Relaxed structures: Ta2Nb3N5

In Ta2Nb3N5, every N atom was replaced by C or P. Each began in the structure of Ta2Nb3N5, and the atoms and the lattice relaxed within its symmetry.

Ta2Nb3N5 (R-3m), unstable to distortion according to a learned potential, relaxed in PBE:
{"group": "R-3m", "cell": {"a": 3.132, "c": 38.146}, "sites": [["N", "3a", 0, 0, 0], ["N", "6c", 0, 0, 0.1999], ["N", "6c", 0, 0, 0.3987], ["Nb", "3b", 0, 0, 0.5], ["Nb", "6c", 0, 0, 0.1003], ["Ta", "6c", 0, 0, 0.3001]]}

Ta2Nb3C5 (R-3m), relaxed in PBE:
{"group": "R-3m", "cell": {"a": 3.169, "c": 38.812}, "sites": [["C", "3a", 0, 0, 0], ["C", "6c", 0, 0, 0.2], ["C", "6c", 0, 0, 0.3995], ["Nb", "3b", 0, 0, 0.5], ["Nb", "6c", 0, 0, 0.1], ["Ta", "6c", 0, 0, 0.2999]]}

Ta2Nb3P5 (R-3m), unstable to distortion according to a learned potential, relaxed in PBE:
{"group": "R-3m", "cell": {"a": 3.584, "c": 43.886}, "sites": [["Nb", "3b", 0, 0, 0.5], ["Nb", "6c", 0, 0, 0.1003], ["P", "3a", 0, 0, 0], ["P", "6c", 0, 0, 0.2001], ["P", "6c", 0, 0, 0.3995], ["Ta", "6c", 0, 0, 0.2998]]}

Ta2Nb3C5 (R-3m), held on the lattice of Ta2Nb3N5, relaxed in r2SCAN:
{"group": "R-3m", "cell": {"a": 3.122, "c": 38.021}, "sites": [["C", "3a", 0, 0, 0], ["C", "6c", 0, 0, 0.2], ["C", "6c", 0, 0, 0.3995], ["Nb", "3b", 0, 0, 0.5], ["Nb", "6c", 0, 0, 0.0999], ["Ta", "6c", 0, 0, 0.2999]]}

Ta2Nb3C5 (R-3m), held on the lattice of Ta2Nb3N5, relaxed in PBE:
{"group": "R-3m", "cell": {"a": 3.132, "c": 38.146}, "sites": [["C", "3a", 0, 0, 0], ["C", "6c", 0, 0, 0.2], ["C", "6c", 0, 0, 0.3996], ["Nb", "3b", 0, 0, 0.5], ["Nb", "6c", 0, 0, 0.1], ["Ta", "6c", 0, 0, 0.2999]]}
